Relaxed structures: NbWMoSi6

Biaxial strain was applied to NbWMoSi6 in the (001) plane. Positive strain is tensile. Indices refer to the conventional cell of the ordered crystal (Fmm2). The atoms and the rest of the lattice relaxed, so that the only stress is the imposed one.

NbWMoSi6 (Fmm2), -0.8% biaxial strain in the (001) plane, relaxed in PBEsol (VASP):
{"group": "Fmm2", "cell": {"a": 4.515, "b": 7.867, "c": 13.687}, "sites": [["Mo", "4a", 0, 0, 0.999], ["Nb", "4a", 0, 0, 0.6667], ["Si", "8c", 0, 0.166, 0.4994], ["Si", "8c", 0, 0.1662, 0.8342], ["Si", "8c", 0, 0.1662, 0.1663], ["W", "4a", 0, 0, 0.3343]]}

NbWMoSi6 (Fmm2), +0.8% biaxial strain in the (001) plane, relaxed in PBEsol (VASP):
{"group": "Fmm2", "cell": {"a": 4.588, "b": 7.994, "c": 13.615}, "sites": [["Mo", "4a", 0, 0, 0.001], ["Nb", "4a", 0, 0, 0.3333], ["Si", "8c", 0, 0.1656, 0.5007], ["Si", "8c", 0, 0.1658, 0.1657], ["Si", "8c", 0, 0.1658, 0.8336], ["W", "4a", 0, 0, 0.6657]]}

NbWMoSi6 (Fmm2), +1.6% biaxial strain in the (001) plane, relaxed in PBEsol (VASP):
{"group": "Fmm2", "cell": {"a": 4.624, "b": 8.058, "c": 13.578}, "sites": [["Mo", "4a", 0, 0, 0.999], ["Nb", "4a", 0, 0, 0.6666], ["Si", "8c", 0, 0.1654, 0.4993], ["Si", "8c", 0, 0.1655, 0.1664], ["Si", "8c", 0, 0.1656, 0.8344], ["W", "4a", 0, 0, 0.3343]]}

NbWMoSi6 (Fmm2), +1.6% biaxial strain in the (001) plane, other dimensions held, relaxed in PBEsol (VASP):
{"group": "Fmm2", "cell": {"a": 4.624, "b": 8.058, "c": 13.652}, "sites": [["Mo", "4a", 0, 0, 0.999], ["Nb", "4a", 0, 0, 0.6666], ["Si", "8c", 0, 0.1652, 0.4992], ["Si", "8c", 0, 0.1654, 0.8344], ["Si", "8c", 0, 0.1654, 0.1664], ["W", "4a", 0, 0, 0.3343]]}
